Relaxed structures from a DFT study of interstitial Fe in SnO (P4/nmm)

They can include metastable forms and reference structures, such as a clean host or a free molecule. Learned potentials proposed many of the starting structures, and made any amorphous part.

A periodic cell (FeO24Sn24, charge +2), relaxed in r2SCAN+rVV10:
49
Lattice="7.5891 -3.7946 4.7668 3.7946 7.5891 -4.7668 -3.7946 7.5891 4.7668" pbc="T T T"
Sn 6.61 6.403 -1.169
Sn 2.865 6.584 -1.161
Sn 2.833 10.475 -1.151
Sn 2.831 2.77 -1.057
O 6.645 4.643 -0.05
O 0.86 2.845 0.016
O 4.808 2.753 0
O 2.862 4.668 0.017
O 10.356 4.784 -0.01
O 4.794 6.541 -0.007
O 0.974 6.59 -0.04
O 8.432 6.611 -0.021
O 2.918 8.519 -0.046
O 0.99 10.421 0.032
O 0.868 14.295 0.062
O 2.804 0.972 0.283
Sn 4.8 8.537 1.036
Sn 0.909 4.752 1.15
Sn 1.002 8.505 1.149
Sn 0.694 0.981 1.152
Sn 4.967 0.951 1.163
Sn 4.744 4.677 1.153
Sn 8.498 4.707 1.164
Sn 0.944 12.333 1.157
Fe 2.823 0.966 2.388
Sn 6.578 -0.913 3.608
Sn 6.631 2.849 3.616
Sn 2.817 3.104 3.615
Sn 6.691 6.6 3.601
Sn 2.902 6.685 3.588
Sn 2.905 10.345 3.584
Sn 6.636 10.415 3.584
Sn -0.984 6.738 3.715
O 2.795 0.977 4.454
O 4.672 2.92 4.721
O 0.957 2.952 4.745
O 6.711 8.516 4.721
O 6.567 0.968 4.787
O 6.682 4.697 4.783
O -0.976 4.82 4.771
O 2.835 4.835 4.759
O 4.81 6.629 4.752
O 0.978 6.729 4.763
O 2.942 8.509 4.825
O 4.783 10.392 4.779
Sn 4.626 0.97 5.813
Sn 0.929 4.809 5.915
Sn 4.79 4.77 5.934
Sn 4.872 8.506 5.934

A periodic cell (FeO24Sn24, charge +2, atomic moments summing to 2 μB), relaxed in r2SCAN+rVV10:
49
Lattice="7.5891 -3.7946 4.7668 3.7946 7.5891 -4.7668 -3.7946 7.5891 4.7668" pbc="T T T"
Sn 2.842 2.801 -1.132
Sn 2.903 6.585 -1.128
Sn 2.89 10.466 -1.127
Sn 6.616 6.501 -1.027
O 4.842 2.77 -0.055
O 0.838 2.879 -0.052
O 2.887 4.636 0.039
O 6.695 4.674 0.002
O 1.013 6.583 -0.013
O 2.947 8.506 -0.039
O 1.035 10.422 0.035
O 0.847 14.273 -0.015
O 2.768 0.987 0.057
O 4.782 6.534 0.103
O 8.474 6.651 0.075
Sn 0.709 0.977 1.048
Sn 5.024 0.966 1.1
Sn 0.969 12.356 1.138
Sn 4.737 4.637 1.19
Sn 0.944 4.724 1.153
Sn 8.551 4.703 1.183
Sn 1.05 8.513 1.153
Sn 4.761 8.539 1.175
Fe 2.847 0.972 2.296
Sn 6.547 -0.868 3.598
Sn 2.91 6.625 3.574
Sn 6.72 6.58 3.618
Sn -0.972 6.724 3.638
Sn 2.932 10.404 3.557
Sn 6.622 10.392 3.55
Sn 6.647 2.851 3.658
Sn 2.82 3.024 3.766
O 6.555 -2.801 4.674
O 4.819 6.591 4.743
O 0.981 6.741 4.725
O 2.985 8.502 4.735
O 6.704 8.488 4.712
O 2.812 0.999 4.766
O 6.581 0.995 4.808
O 4.712 2.94 4.813
O 6.731 4.706 4.824
O 2.824 4.821 4.829
O -0.955 4.856 4.766
O 4.803 10.395 4.783
O 0.927 2.956 4.866
Sn 4.704 0.988 5.948
Sn 4.877 8.499 5.91
Sn 4.825 4.791 5.969
Sn 0.902 4.863 5.953

A periodic cell (FeO24Sn24, charge +2, atomic moments summing to 3.8 μB), relaxed in r2SCAN+rVV10:
49
Lattice="7.5891 -3.7946 4.7668 3.7946 7.5891 -4.7668 -3.7946 7.5891 4.7668" pbc="T T T"
Sn 6.629 6.3 -1.153
Sn 2.899 6.552 -1.152
Sn 2.865 10.494 -1.144
Sn 2.836 2.755 -1.006
O 2.97 8.507 -0.07
O 4.85 2.716 -0.004
O 0.817 2.865 0.017
O 6.699 4.583 0.031
O 4.833 6.497 0.024
O 1.018 6.589 -0.032
O 8.427 6.632 0
O 1.041 10.401 0.042
O 2.876 4.631 0.056
O 0.832 14.311 0.054
O 2.743 1 0.451
Sn 4.821 8.536 1.014
Sn 0.945 12.332 1.147
Sn 0.559 0.989 1.154
Sn 5.107 0.962 1.205
Sn 4.755 4.643 1.196
Sn 8.549 4.688 1.18
Sn 0.907 4.758 1.162
Sn 1.066 8.499 1.158
Fe 2.823 0.984 2.399
Sn 6.638 10.397 3.535
Sn 6.567 -0.87 3.584
Sn 6.653 2.879 3.641
Sn 2.813 3.233 3.642
Sn 6.732 6.554 3.598
Sn 2.931 6.676 3.597
Sn 2.955 10.34 3.588
Sn -0.978 6.776 3.761
O 2.777 1.01 4.357
O 6.515 -2.789 4.632
O 4.664 2.97 4.734
O 4.858 6.598 4.737
O 6.741 8.477 4.674
O 6.551 1.013 4.797
O 0.96 2.993 4.79
O 6.73 4.688 4.844
O -0.976 4.868 4.784
O 0.981 6.788 4.78
O 3.029 8.493 4.795
O 4.846 10.365 4.795
O 2.822 4.909 4.867
Sn 4.629 0.993 5.805
Sn 4.947 8.483 5.923
Sn 4.824 4.793 5.985
Sn 0.91 4.852 5.966

A periodic cell (FeO24Sn24, atomic moments summing to 2 μB), relaxed in r2SCAN+rVV10:
49
Lattice="7.5891 -3.7946 4.7668 3.7946 7.5891 -4.7668 -3.7946 7.5891 4.7668" pbc="T T T"
Sn 2.857 2.777 -1.177
Sn 2.83 6.621 -1.122
Sn 2.834 10.459 -1.117
Sn 6.606 6.878 -0.98
O 0.896 2.767 -0.093
O 4.903 2.859 -0.122
O 10.251 4.774 -0.12
O 6.657 4.895 -0.109
O 8.465 2.879 0.016
O 2.872 4.637 -0.012
O 2.785 8.543 -0.041
O 0.948 10.484 0.048
O 1 6.59 0.08
O 4.671 6.662 0.075
O 4.661 10.431 0.103
O 6.597 8.569 0.528
Sn 5.099 0.937 0.987
Sn 0.545 0.952 1.125
Sn 4.773 4.69 1.111
Sn 8.44 4.798 1.126
Sn 0.933 12.417 1.144
Sn 0.999 4.64 1.162
Sn 0.971 8.532 1.183
Sn 4.591 8.537 1.305
Fe 2.819 0.995 1.981
Sn 2.919 6.49 3.491
Sn 6.552 10.415 3.549
Sn 2.908 10.528 3.473
Sn 6.577 -0.869 3.561
Sn 6.66 6.601 3.64
Sn -0.933 6.695 3.613
Sn 6.682 2.81 3.666
Sn 2.819 2.657 3.829
O 2.981 8.496 4.501
O 2.869 4.597 4.73
O 1.097 6.603 4.667
O -2.956 6.708 4.678
O -0.788 8.536 4.739
O 6.588 8.54 4.739
O 4.742 -0.818 4.837
O 6.71 0.935 4.801
O 4.799 2.779 4.836
O 6.688 4.715 4.816
O -0.958 4.845 4.782
O 4.739 6.54 4.757
Sn 4.734 8.516 5.849
Sn 4.746 4.697 5.935
Sn 0.954 4.797 5.916
Sn 4.848 0.965 6.089

A periodic cell (FeO24Sn24, charge -2), relaxed in r2SCAN+rVV10:
49
Lattice="7.5891 -3.7946 4.7668 3.7946 7.5891 -4.7668 -3.7946 7.5891 4.7668" pbc="T T T"
Sn 2.843 2.981 -1.451
Sn 2.914 6.687 -1.124
Sn 2.95 10.379 -1.12
Sn 6.596 6.786 -0.81
O 0.963 2.885 -0.274
O 4.741 2.944 -0.252
O 2.857 4.752 -0.072
O 8.493 2.901 -0.002
O 0.937 6.631 -0.023
O 0.949 10.453 -0.01
O 6.635 4.811 0.072
O 2.826 8.529 0.051
O 8.594 6.606 0.223
O 4.702 10.412 0.248
O 4.668 6.636 0.253
Sn 1.151 0.962 0.824
Sn 4.62 0.98 0.802
O 6.63 8.507 0.764
Sn 1.007 4.65 1.086
Sn 0.934 8.528 1.13
Sn 1.008 12.435 1.087
Sn 4.666 4.63 1.186
Sn 8.581 4.712 1.244
Sn 4.613 8.531 1.439
Fe 2.898 0.909 2.373
Sn -0.881 6.531 3.346
Sn 2.875 6.556 3.524
Sn 2.861 10.562 3.533
Sn 6.515 -0.913 3.583
Sn 6.604 10.458 3.57
Sn 6.55 2.789 3.661
Sn 6.637 6.641 3.656
Sn 2.833 2.632 3.957
O -0.893 8.56 4.002
O -2.801 6.599 4.499
O 0.988 6.571 4.55
O 2.774 8.58 4.649
O -0.906 4.731 4.701
O 6.708 -2.878 4.807
O 6.648 0.906 4.795
O 2.871 4.657 4.758
O 6.605 4.759 4.803
O 4.687 6.661 4.783
O 6.592 8.588 4.756
O 4.793 2.799 5.021
Sn 0.896 4.851 5.946
Sn 4.658 8.578 5.877
Sn 4.715 4.764 5.976
Sn 4.874 0.887 6.175

A periodic cell (FeO24Sn24, charge -2, atomic moments summing to 2.2 μB), relaxed in r2SCAN+rVV10:
49
Lattice="7.5891 -3.7946 4.7668 3.7946 7.5891 -4.7668 -3.7946 7.5891 4.7668" pbc="T T T"
Sn 2.829 2.822 -1.35
Sn 2.846 6.594 -1.183
Sn 6.632 6.646 -1.177
Sn 2.86 10.423 -1.166
O 2.834 0.959 0.036
O 0.946 2.843 0.041
O 4.735 2.846 -0.039
O 2.836 4.729 0.034
O 6.657 4.741 -0.037
O 10.415 4.719 -0.023
O 0.934 6.668 -0.035
O 4.742 6.65 -0.029
O 2.85 8.522 -0.023
O 6.652 8.533 0.049
O 0.972 10.446 -0.009
O 4.735 10.426 0.05
O 0.94 14.204 -0.022
Sn 8.539 4.747 1.14
Sn 0.955 8.541 1.129
Sn 4.73 8.514 1.18
Sn 0.961 12.351 1.16
Sn 0.907 0.913 1.271
Sn 4.808 0.918 1.276
Fe 2.892 2.837 1.262
Sn 0.915 4.788 1.252
Sn 4.801 4.792 1.272
Sn 6.657 -0.966 3.594
Sn 6.628 2.841 3.577
Sn 2.826 6.615 3.572
Sn 6.635 6.638 3.561
Sn -0.959 6.666 3.589
Sn 2.821 10.431 3.588
Sn 6.64 10.419 3.6
Sn 2.833 2.835 3.694
O 6.627 0.95 4.714
O -0.936 4.744 4.744
O 0.945 6.642 4.734
O 4.74 6.633 4.737
O 2.866 8.534 4.701
O 4.749 -0.944 4.764
O 4.745 2.861 4.782
O 2.84 4.741 4.789
O 6.642 4.764 4.751
O 6.634 8.529 4.779
O 4.735 10.43 4.758
Sn 4.781 0.951 5.937
Sn 0.935 4.783 5.932
Sn 4.754 4.766 5.945
Sn 4.727 8.539 5.899

A periodic cell (FeO24Sn24, charge -1, atomic moments summing to 1.5 μB), relaxed in r2SCAN+rVV10:
49
Lattice="7.5891 -3.7946 4.7668 3.7946 7.5891 -4.7668 -3.7946 7.5891 4.7668" pbc="T T T"
Sn 2.848 2.779 -1.182
Sn 2.838 6.622 -1.136
Sn 2.842 10.454 -1.126
Sn 6.606 6.864 -0.979
O 0.892 2.782 -0.105
O 4.896 2.874 -0.131
O 10.263 4.774 -0.103
O 6.669 4.885 -0.096
O 8.467 2.877 0.019
O 2.866 4.652 -0.018
O 0.991 6.602 0.046
O 2.79 8.541 -0.041
O 0.942 10.473 0.035
O 4.672 6.663 0.079
O 4.665 10.425 0.104
O 6.603 8.567 0.571
Sn 5.065 0.94 0.988
Sn 0.577 0.967 1.143
Sn 4.762 4.684 1.127
Sn 8.452 4.8 1.14
Sn 0.996 4.647 1.167
Sn 0.966 8.53 1.168
Sn 0.941 12.422 1.151
Sn 4.604 8.537 1.32
Fe 2.834 0.979 2.039
Sn 2.91 6.486 3.492
Sn 6.564 10.427 3.545
Sn 2.905 10.533 3.473
Sn 6.574 -0.873 3.553
Sn 6.669 2.805 3.642
Sn 6.66 6.604 3.625
Sn -0.937 6.691 3.603
Sn 2.817 2.663 3.816
O 2.966 8.499 4.512
O 2.881 4.604 4.744
O 1.092 6.588 4.66
O -2.952 6.7 4.681
O -0.791 8.536 4.718
O 6.583 8.541 4.725
O 4.75 -0.826 4.848
O 6.704 0.939 4.778
O 4.803 2.78 4.835
O 6.679 4.715 4.798
O -0.96 4.83 4.775
O 4.739 6.548 4.755
Sn 4.749 4.695 5.939
Sn 0.949 4.798 5.93
Sn 4.734 8.516 5.851
Sn 4.847 0.968 6.095

A periodic cell (FeO24Sn24, charge +1, atomic moments summing to 1 μB), relaxed in r2SCAN+rVV10:
49
Lattice="7.5891 -3.7946 4.7668 3.7946 7.5891 -4.7668 -3.7946 7.5891 4.7668" pbc="T T T"
Sn 2.865 2.79 -1.196
Sn 2.853 6.647 -1.125
Sn 2.842 10.446 -1.106
Sn 6.599 6.879 -0.964
O 0.898 2.773 -0.129
O 4.889 2.833 -0.105
O 6.638 4.894 -0.103
O 8.47 2.886 0.02
O 2.887 4.657 -0.047
O 10.286 4.789 -0.047
O 0.992 6.583 0.027
O 2.794 8.546 -0.01
O 0.94 10.476 0.038
O 4.683 6.675 0.098
O 4.673 10.431 0.108
O 6.6 8.573 0.526
Sn 5.051 0.928 0.961
Sn 0.636 0.965 1.054
Sn 1.005 4.659 1.133
Sn 4.758 4.691 1.118
Sn 0.935 12.405 1.132
Sn 8.428 4.786 1.158
Sn 0.956 8.521 1.168
Sn 4.6 8.544 1.329
Fe 2.85 0.985 1.98
Sn 2.929 6.494 3.505
Sn 2.908 10.534 3.492
Sn 6.545 -0.864 3.574
Sn 6.661 2.797 3.649
Sn 6.656 6.603 3.627
Sn -0.942 6.672 3.599
Sn 6.544 10.416 3.555
Sn 2.822 2.651 3.833
O 2.961 8.498 4.582
O 2.875 4.596 4.724
O 1.081 6.617 4.663
O -2.949 6.723 4.674
O -0.827 8.529 4.736
O 6.599 8.554 4.729
O 6.698 0.925 4.803
O 4.79 2.771 4.84
O 6.679 4.697 4.778
O -0.96 4.826 4.766
O 4.751 6.555 4.765
O 4.721 -0.832 4.853
Sn 4.759 4.7 5.927
Sn 0.951 4.795 5.912
Sn 4.757 8.519 5.871
Sn 4.843 0.964 6.099

A periodic cell (FeO24Sn24, charge +1, atomic moments summing to 2.8 μB), relaxed in r2SCAN+rVV10:
49
Lattice="7.5891 -3.7946 4.7668 3.7946 7.5891 -4.7668 -3.7946 7.5891 4.7668" pbc="T T T"
Sn 2.837 2.775 -1.178
Sn 2.844 6.604 -1.118
Sn 2.842 10.465 -1.117
Sn 6.572 6.758 -0.937
O 0.875 2.78 -0.096
O 4.897 2.826 -0.124
O 10.271 4.779 -0.107
O 8.495 2.871 0.015
O 2.865 4.615 -0.006
O 6.648 4.841 -0.047
O 2.828 8.536 -0.039
O 0.965 10.474 0.039
O 1.002 6.582 0.054
O 4.68 6.612 0.116
O 4.663 10.473 0.127
O 6.58 8.566 0.375
Sn 5.128 0.943 0.957
Sn 0.594 0.962 1.09
Sn 4.739 4.644 1.144
Sn 0.973 4.66 1.15
Sn 0.934 12.408 1.124
Sn 8.472 4.763 1.158
Sn 0.99 8.527 1.173
Sn 4.608 8.539 1.293
Fe 2.888 0.977 2.039
Sn 2.933 6.505 3.49
Sn 6.557 10.413 3.538
Sn 2.926 10.521 3.477
Sn 6.554 -0.869 3.56
Sn 6.673 6.592 3.63
Sn -0.955 6.706 3.599
Sn 6.667 2.822 3.658
Sn 2.782 2.768 3.848
O 3.006 8.498 4.512
O 1.08 6.645 4.655
O -2.959 6.72 4.676
O 6.613 8.535 4.724
O 4.707 -0.849 4.836
O 6.668 0.945 4.801
O 4.758 2.811 4.816
O 2.848 4.653 4.77
O 6.699 4.708 4.815
O -0.964 4.865 4.764
O 4.763 6.547 4.752
O -0.851 8.541 4.781
Sn 4.771 4.723 5.949
Sn 0.924 4.842 5.927
Sn 4.775 8.513 5.858
Sn 4.813 0.97 6.054

A periodic cell (FeO24Sn24, charge +3, atomic moments summing to 1.1 μB), relaxed in r2SCAN+rVV10:
49
Lattice="7.5891 -3.7946 4.7668 3.7946 7.5891 -4.7668 -3.7946 7.5891 4.7668" pbc="T T T"
Sn 6.595 6.329 -1.175
Sn 2.867 6.573 -1.161
Sn 2.845 10.474 -1.153
Sn 2.824 2.767 -1.036
O 2.934 8.509 -0.056
O 4.813 2.732 -0.009
O 0.828 2.841 0.006
O 6.658 4.606 -0.015
O 2.865 4.651 0.021
O 4.801 6.511 -0.003
O 0.974 6.581 -0.045
O 8.406 6.607 -0.024
O 1.003 10.41 0.023
O 0.85 14.308 0.054
O 2.777 0.991 0.374
Sn 4.804 8.53 1.002
Sn 0.635 0.977 1.144
Sn 0.907 4.748 1.143
Sn 1.015 8.501 1.14
Sn 0.946 12.329 1.138
Sn 5.016 0.972 1.176
Sn 4.735 4.659 1.167
Sn 8.516 4.692 1.17
Fe 2.823 0.969 2.406
Sn 6.548 -0.892 3.596
Sn 6.621 2.852 3.63
Sn 2.827 3.178 3.624
Sn 6.7 6.585 3.59
Sn 2.91 6.69 3.597
Sn 2.927 10.34 3.581
Sn 6.629 10.4 3.558
Sn -0.986 6.754 3.741
O 2.783 0.979 4.364
O 6.537 -2.795 4.701
O 4.654 2.942 4.743
O 0.966 2.975 4.749
O 4.827 6.623 4.743
O 6.728 8.502 4.697
O 6.551 0.978 4.797
O 6.691 4.689 4.787
O -0.974 4.832 4.759
O 2.828 4.879 4.81
O 0.966 6.771 4.782
O 2.969 8.506 4.817
O 4.805 10.378 4.777
Sn 4.613 0.968 5.795
Sn 0.911 4.827 5.932
Sn 4.903 8.497 5.928
Sn 4.812 4.789 5.955

A periodic cell (FeO24Sn24, charge +2, atomic moments summing to 3.8 μB), relaxed in r2SCAN+rVV10:
49
Lattice="7.5891 -3.7946 4.7668 3.7946 7.5891 -4.7668 -3.7946 7.5891 4.7668" pbc="T T T"
Sn 6.606 6.613 -1.165
Sn 2.863 2.855 -1.113
Sn 2.854 6.619 -1.116
Sn 2.891 10.357 -1.12
O 2.851 0.944 0.017
O 0.954 2.844 0
O 8.524 2.845 0.033
O 6.646 4.74 0.009
O 10.429 4.757 0.016
O 0.947 6.614 0.009
O 4.757 6.646 0.037
O 2.84 8.518 0.039
O 4.739 10.431 0.005
O 2.783 12.321 0.031
O 0.939 14.187 0.033
O 4.752 2.836 0.06
O 2.874 4.74 0.056
O 0.941 10.468 0.05
Sn 4.759 0.941 1.188
Sn 0.952 0.95 1.165
Sn 0.951 4.73 1.164
Sn 4.768 4.745 1.193
Sn 8.522 4.758 1.175
Sn 0.94 8.514 1.17
Sn 4.758 8.531 1.178
Sn 0.968 12.322 1.422
Fe 8.505 8.552 3.487
Sn 6.672 -0.972 3.578
Sn 6.679 2.845 3.577
Sn 2.828 2.87 3.58
Sn 2.846 6.632 3.621
Sn 6.576 6.559 3.645
Sn -0.887 6.703 3.641
Sn 2.826 10.413 3.655
Sn 6.553 10.508 3.651
O 4.73 -0.954 4.725
O 6.639 0.931 4.717
O 2.851 0.953 4.729
O 4.755 2.841 4.721
O 2.857 4.732 4.78
O 6.652 4.72 4.758
O 0.943 6.622 4.777
O 4.751 6.623 4.786
O 2.852 8.515 4.794
O 6.695 8.536 4.784
Sn 4.753 0.945 5.678
Sn 0.955 4.736 5.926
Sn 4.745 4.719 5.928
Sn 4.753 8.523 5.946

A periodic cell (FeO24Sn24, charge +2, atomic moments summing to 3.7 μB), relaxed in r2SCAN+rVV10:
49
Lattice="7.5891 -3.7946 4.7668 3.7946 7.5891 -4.7668 -3.7946 7.5891 4.7668" pbc="T T T"
Sn 2.769 2.86 -1.152
Sn 2.889 10.403 -1.153
Sn 6.716 6.615 -1.136
Sn 2.795 6.651 -1.133
O 4.712 2.887 -0.088
O 4.759 6.628 -0.062
O 6.64 4.729 -0.006
O 2.76 4.758 0.02
O 2.853 8.517 0.021
O 1.007 10.496 0.018
O 0.916 2.7 0.071
O 8.615 6.494 0.095
O 0.854 6.741 0.06
O 10.459 4.529 0.169
Sn 4.782 0.966 0.932
Sn 0.897 4.743 1.137
Sn 4.731 4.754 1.102
Sn 4.784 8.505 1.134
Sn 1.051 0.845 1.249
Sn 8.468 4.647 1.212
Sn 1.031 8.613 1.232
Sn 1.068 12.333 1.2
Fe 6.587 0.949 2.801
Sn 2.832 6.579 3.491
Sn 2.842 10.5 3.485
Sn 2.916 2.812 3.632
Sn -0.918 6.589 3.58
Sn 6.689 6.743 3.648
Sn 6.653 -1.392 3.72
Sn 6.647 3.304 3.666
Sn 6.689 10.341 3.651
O 2.803 8.555 4.469
O 6.646 0.862 4.653
O -0.852 4.715 4.747
O 2.858 4.718 4.728
O 0.989 6.627 4.73
O 4.677 6.679 4.702
O 4.7 10.403 4.708
O 2.972 0.913 4.795
O 1.014 2.783 4.752
O 4.829 2.934 4.835
O -2.763 6.579 4.763
O -0.882 8.521 4.771
O 6.641 4.948 4.894
O 6.603 8.538 4.898
Sn 4.657 8.54 5.747
Sn 4.824 0.929 5.915
Sn 0.996 4.715 5.891
Sn 4.672 4.81 5.963

A periodic cell (FeO24Sn24, charge +1, atomic moments summing to 2.9 μB), relaxed in r2SCAN+rVV10:
49
Lattice="7.5891 -3.7946 4.7668 3.7946 7.5891 -4.7668 -3.7946 7.5891 4.7668" pbc="T T T"
Sn 2.799 2.899 -1.159
Sn 2.871 6.631 -1.169
Sn 2.866 10.46 -1.169
Sn 6.63 6.668 -1.11
O 4.717 2.829 0.035
O 0.948 2.874 0.05
O 8.543 2.883 0.03
O 2.842 4.778 0.024
O 6.632 4.768 0.05
O 8.535 6.641 0.034
O 0.929 6.659 -0.048
O 4.737 6.66 0.029
O 6.633 8.545 0.04
O 2.827 8.55 -0.03
O 0.923 10.432 -0.049
O 4.742 10.446 0.021
O 2.833 12.311 0.024
O 10.45 4.759 0.05
O 0.948 14.228 0.052
Sn 0.913 8.544 0.964
Sn 0.97 0.964 1.175
Sn 0.941 4.775 1.178
Sn 4.716 4.755 1.18
Sn 8.569 4.786 1.212
Sn 4.726 8.552 1.173
Sn 0.932 12.325 1.172
Sn 4.691 0.952 1.344
Fe 1.196 8.591 3.454
Sn 6.59 2.815 3.604
Sn -0.992 6.605 3.607
Sn 6.604 6.689 3.588
Sn 6.662 10.453 3.65
Sn 2.955 10.584 3.647
Sn 6.642 -0.943 3.664
Sn 2.843 2.842 3.665
Sn 2.934 6.545 3.666
O 6.619 4.746 4.718
O -0.938 8.545 4.738
O 6.633 0.958 4.802
O 4.738 2.849 4.819
O 2.852 4.748 4.835
O 4.752 6.65 4.815
O 0.921 6.665 4.793
O 6.631 8.554 4.781
O 2.808 8.533 4.862
Sn 0.919 4.752 5.941
Sn 4.744 0.953 5.968
Sn 4.78 4.731 5.975
Sn 4.742 8.557 5.961

A periodic cell (FeO24Sn24, atomic moments summing to 2.1 μB), relaxed in r2SCAN+rVV10:
49
Lattice="7.5891 -3.7946 4.7668 3.7946 7.5891 -4.7668 -3.7946 7.5891 4.7668" pbc="T T T"
Fe 4.793 6.628 -2.627
Sn 2.907 2.919 -1.233
Sn 2.923 10.326 -1.201
Sn 2.907 6.611 -1.026
Sn 6.624 6.599 -0.958
O 0.93 2.967 -0.127
O 0.96 10.284 -0.114
O 2.832 12.232 -0.104
O 4.755 2.845 -0.033
O 0.985 6.621 -0.028
O 8.507 6.636 0.006
O 4.747 10.397 0.039
O 0.946 14.208 -0.025
O 2.874 4.731 0.073
O 6.691 4.68 0.12
O 2.892 8.489 0.086
O 6.637 8.524 0.09
O 4.788 6.594 0.306
Sn 0.959 1.224 1.045
Sn 0.958 12.037 1.049
Sn 4.683 0.956 1.126
Sn 8.645 4.702 1.182
Sn 0.934 4.763 1.157
Sn 0.937 8.482 1.162
Sn 4.757 4.655 1.265
Sn 4.758 8.549 1.282
Sn 6.567 -0.892 3.53
Sn 6.588 6.543 3.538
Sn 2.815 2.81 3.647
Sn 6.593 2.824 3.608
Sn -1.014 6.629 3.591
Sn 2.807 6.636 3.635
Sn 2.886 10.431 3.647
Sn 6.697 10.415 3.6
O -0.988 8.626 4.646
O 6.669 -2.761 4.666
O 4.724 6.603 4.735
O 6.678 8.41 4.672
O 6.597 0.967 4.778
O 4.7 2.841 4.79
O 6.615 4.688 4.776
O 2.792 4.752 4.779
O 0.863 6.652 4.759
O 2.848 8.528 4.802
O 4.845 10.406 4.782
Sn 0.884 4.734 5.912
Sn 4.71 4.741 5.922
Sn 4.808 8.503 5.904
Sn 4.744 0.958 5.967

A periodic cell (FeO50Sn50, atomic moments summing to 2.1 μB), relaxed in r2SCAN+rVV10:
101
Lattice="0 -11.3837 4.7668 -7.5891 3.7946 9.5336 -11.3837 3.7946 -4.7668" pbc="T T T"
Sn -8.553 -0.946 -1.181
Sn -12.314 -0.912 -1.148
Sn -12.333 2.849 -1.123
Sn -8.546 3.042 -0.962
O -10.531 -4.806 -0.095
O -8.558 -2.933 -0.057
O -8.535 1.055 -0.077
O -12.331 -2.825 -0.029
O -4.754 -2.815 -0.021
O -10.385 -0.953 0.018
O -6.709 -0.963 -0.002
O -2.889 -0.954 -0.047
O -12.298 0.952 0.04
O -4.798 0.954 -0.025
O -14.245 2.805 0.004
O -10.464 2.893 0.085
Sn -6.328 -6.619 1.027
Sn -10.835 -6.638 1.122
Sn -10.423 -2.917 1.115
Sn -6.664 -2.91 1.107
Sn -2.856 -2.816 1.141
Sn -6.678 0.95 1.143
Sn -2.942 0.944 1.12
Sn -14.233 0.939 1.179
Sn -10.411 0.951 1.166
Sn -14.267 4.718 1.168
Fe -8.573 -6.617 2.001
Sn -1.023 -8.48 3.53
Sn -4.782 -8.479 3.62
Sn -4.762 -4.738 3.635
Sn -12.33 -0.954 3.624
Sn -8.54 -0.991 3.592
Sn -4.763 -0.989 3.623
Sn -12.342 2.821 3.622
Sn -8.529 2.841 3.617
Sn -16.13 2.88 3.629
Sn -12.335 -4.776 3.655
Sn -8.558 -4.929 3.831
O -1.106 -10.433 4.635
O -8.556 -2.958 4.727
O -8.525 0.939 4.733
O -12.312 4.721 4.742
O -18.101 6.717 4.679
O -2.88 -8.514 4.764
O -12.393 -6.665 4.794
O -4.711 -6.607 4.785
O -14.243 -4.752 4.791
O -2.831 -4.714 4.758
O -4.775 -2.86 4.811
O -12.325 -2.85 4.77
O -10.406 -0.966 4.763
O -6.68 -0.987 4.774
O -14.23 -0.945 4.769
O -12.333 0.938 4.793
O -4.759 0.909 4.769
O -16.137 0.967 4.775
O -10.428 2.826 4.758
O -6.629 2.835 4.778
O -14.249 2.872 4.787
O -16.129 4.833 4.752
O -6.619 -8.464 4.857
O -10.487 -4.806 4.877
O -6.629 -4.791 4.858
O -8.547 -6.634 5.282
Sn -2.829 -6.62 5.917
Sn -10.44 -2.856 5.933
Sn -6.664 -2.865 5.949
Sn -14.232 -2.843 5.922
Sn -10.411 0.941 5.908
Sn -6.657 0.931 5.917
Sn -14.241 0.957 5.925
Sn -18.021 4.839 5.911
Sn -14.217 4.809 5.898
Sn -10.544 -6.668 6.102
Sn -6.544 -6.628 6.102
Sn -12.266 -4.796 8.297
Sn -12.269 -0.859 8.274
Sn -8.597 2.807 8.283
Sn -4.743 -8.548 8.393
Sn -8.519 -4.751 8.395
Sn -16.123 -4.675 8.359
Sn -4.744 -4.73 8.393
Sn -16.139 -1.02 8.35
Sn -8.507 -0.906 8.367
Sn -12.382 2.847 8.354
O -14.122 -4.729 9.447
O -12.207 -2.82 9.362
O -14.132 -0.953 9.413
O -8.533 -6.651 9.545
O -4.746 -6.638 9.537
O -10.415 -4.75 9.54
O -16.01 -2.844 9.496
O -8.527 -2.817 9.511
O -10.415 -0.888 9.499
O -8.534 0.989 9.523
O -6.642 -4.734 9.558
O -6.629 -0.895 9.561
Sn -10.392 -2.808 10.64
Sn -10.438 -6.652 10.68
Sn -6.64 -6.646 10.694
Sn -6.633 -2.818 10.688
